Orthorhombic KBa2Fe3O6 from first principles

The starting structure is that of NaBa2Cu3O6 (Fmmm), with Cu replaced by Fe, and Na replaced by K.

Method
VASP relaxed the atoms and the lattice in PBE+U, with PBE PAW potentials (O, K_sv, Fe_pv, Ba_sv_GW), a 520 eV cutoff, Gaussian smearing of 0.05 eV, U = 5.3 eV on Fe d and 4×4×4 k-points along the computed cell's own vectors. r2SCAN was run once at that geometry, with no U, from the same starting spins. The spins are collinear and spin–orbit coupling is left out, so no moment has an orbital part. An atom's moment is the part within a sphere round it, so the atoms' moments needn't add up to the cell's. In a test, such moments on V to Ni lay typically 0.2 to 0.4 μB from measured ordered moments. In a test, a search of spin orders like the one below ended with antiparallel spins for three in four known antiferromagnets, and with parallel ones for seven in eight ferromagnets.

Computing times, on virtual CPUs of a shared server
Method | k-points | Work | Runs | Total CPU time
PBE+U (VASP) | 4×4×4 | 1 cell of 24 atoms, relaxed | 10 | 13 h
r2SCAN (VASP) | 4×4×4 | 1 cell of 24 atoms, fixed geometry | 1 | 2.3 h
A total includes any relaxation, mostly from another method's geometry, and further runs for band edges, spin states, other properties or references, whose cells and meshes can differ.

The PBE+U formation energy is against the pure elements, each relaxed by the same method but with no U on Fe. It includes the fitted corrections of Wang et al. (2021) that the Materials Project uses: −0.687 eV for each O and −2.256 eV for each Fe. In a test on known compounds, such values lay typically 0.05 eV per atom from measured enthalpies, and over 0.18 in one case of ten. It doesn't show whether the crystal is stable against other compounds.

Structure
The crystal is orthorhombic (Fmmm). Its 24-atom cell in POSCAR format:
KBa2Fe3O6
1.0
0 5.7942 7.7079
4.4617 0 7.7079
4.4617 5.7942 0
O K Fe Ba
12 2 6 4
Direct
0.6853 0.4888 0.0888
0.737 0.0888 0.4888
0.0888 0.737 0.6853
0.4888 0.6853 0.737
0.3147 0.5112 0.9112
0.263 0.9112 0.5112
0.3053 0.059 0.941
0.5112 0.3147 0.263
0.059 0.3053 0.6947
0.941 0.6947 0.3053
0.6947 0.941 0.059
0.9112 0.263 0.3147
0.3301 0.3301 0.6699
0.6699 0.6699 0.3301
0.2868 0.9985 0.7132
0.0015 0.7132 0.9985
0.9985 0.2868 0.0015
0.7132 0.0015 0.2868
0.7018 0.2982 0.2982
0.2982 0.7018 0.7018
0.25 0.25 0.25
0.75 0.75 0.75
0.7625 0.2375 0.7625
0.2375 0.7625 0.2375

Spin moments in μB, in the same order of atoms:
PBE+U: −0.06 −0.06 0.06 0.06 0.06 0.06 0.00 −0.06 0.00 0.00 0.00 −0.06 0.00 0.00 3.68 3.68 −3.68 −3.68 2.98 −2.98 0.00 0.00 0.00 0.00
r2SCAN: −0.04 −0.04 0.04 0.04 0.04 0.04 0.00 −0.04 0.00 0.00 0.00 −0.04 0.00 0.00 3.52 3.52 −3.52 −3.52 2.68 −2.68 0.00 0.00 0.00 0.00

Results
Net spin moment of the 24-atom cell: PBE+U gives 0.00 μB, r2SCAN gives 0.00 μB
Formation energy: PBE+U gives −1.964 eV/atom
Volume: PBE+U gives 16.61 Å³ per atom

In PBE+U the state given has antiparallel spins that cancel, and a gap at the computed k-points. Its spins started with sizes of 5 μB on Fe. The crystal was first relaxed from a start with parallel spins, and two other patterns of signs were then tried at that geometry. The lower lay 44 meV per atom of Fe below the first state, so it was relaxed in its turn and is the one given. The first had parallel spins, with a net moment of 22.00 μB for this cell. An order that wasn't tried may lie lower. The relaxation kept the symmetry of the atoms and their starting spins. Any distortions of under 0.02 Å were then averaged out.